Relaxed structures: SnGeO4

One point defect at a time was put into SnGeO4: Ge vacancy; Sn vacancy; O interstitial. The perfect cell has 24 atoms. Its lattice was held, and the atoms relaxed.

A neutral Sn vacancy in SnGeO4 (Cmmm), 24-atom cell, spin-polarized, relaxed in PBE:
{"group": "Immm", "cell": {"a": 6.526, "b": 6.642, "c": 12.329}, "sites": [["Ge", "4j", 0, 0.5, 0.1298], ["Ge", "4j", 0, 0.5, 0.3757], ["O", "4g", 0, 0.3346, 0], ["O", "4h", 0, 0.3151, 0.5], ["O", "8l", 0, 0.3143, 0.2465], ["O", "8m", 0.2048, 0, 0.3716], ["O", "8m", 0.221, 0, 0.1218], ["Sn", "2c", 0, 0, 0.5], ["Sn", "4i", 0, 0, 0.2371]]}

A neutral O interstitial in SnGeO4 (Cmmm), 24-atom cell, relaxed in PBE:
25
Lattice="-4.6146 0 4.6153 4.6972 0 4.6965 0.0413 6.1643 4.6559" pbc="T T T"
O 1.007 1.483 3.638
Sn 0.144 3.046 4.617
O -1.027 1.546 5.424
O 3.73 1.513 5.64
O -0.742 4.54 5.632
O -3.11 3 6.12
O 1.607 3.123 6.099
O 1.113 0.535 6.325
Ge -2.246 1.481 6.883
Ge -2.166 4.459 6.946
Ge 2.434 1.664 7.043
Ge 2.371 4.642 6.963
O -1.474 6.143 7.694
O -1.366 2.979 7.808
O 3.296 3.144 7.842
O -3.569 4.61 8.242
O 0.912 4.577 8.182
O 1.12 1.583 8.468
Sn -0.031 6.144 9.137
Sn 0.105 3.077 9.353
O -0.873 4.64 10.217
O 1.812 5.588 10.322
O -3.069 6.144 10.714
O -1.35 6.144 12.433
Sn 0.137 6.144 13.919
